Relaxed structures: CoFe

The amount of Pd in CoFe was varied, by putting it in place of one Co atom in cells of 32, 16 and 8 atoms. In each cell the atoms and the lattice relaxed.

Pd substituting for Co in CoFe (Pm-3m), 6.25% Pd, spin-polarized, relaxed in PBE (VASP):
{"group": "Fm-3m", "cell": {"a": 11.424}, "sites": [["Co", "4b", 0, 0, 0.5], ["Co", "8c", 0.25, 0.25, 0.25], ["Co", "24d", 0, 0.25, 0.25], ["Co", "24e", 0, 0, 0.2486], ["Fe", "32f", 0.124, 0.124, 0.376], ["Fe", "32f", 0.1289, 0.1289, 0.1289], ["Pd", "4a", 0, 0, 0]]}

Pd substituting for Co in CoFe (Pm-3m), 12.5% Pd, spin-polarized, relaxed in PBE (VASP):
{"group": "Pm-3m", "cell": {"a": 5.739}, "sites": [["Co", "1b", 0.5, 0.5, 0.5], ["Co", "3c", 0, 0.5, 0.5], ["Co", "3d", 0, 0, 0.5], ["Fe", "8g", 0.2562, 0.2562, 0.2562], ["Pd", "1a", 0, 0, 0]]}

Pd substituting for Co in CoFe (Pm-3m), 25% Pd, spin-polarized, relaxed in PBE (VASP):
{"group": "Im-3m", "cell": {"a": 5.803}, "sites": [["Co", "6b", 0, 0, 0.5], ["Fe", "8c", 0.25, 0.25, 0.25], ["Pd", "2a", 0, 0, 0]]}

Pd substituting for Co in CoFe (Pm-3m), 25% Pd, spin-polarized, relaxed in AM05 (Quantum ESPRESSO):
{"group": "Im-3m", "cell": {"a": 5.706}, "sites": [["Co", "6b", 0, 0, 0.5], ["Fe", "8c", 0.25, 0.25, 0.25], ["Pd", "2a", 0, 0, 0]]}
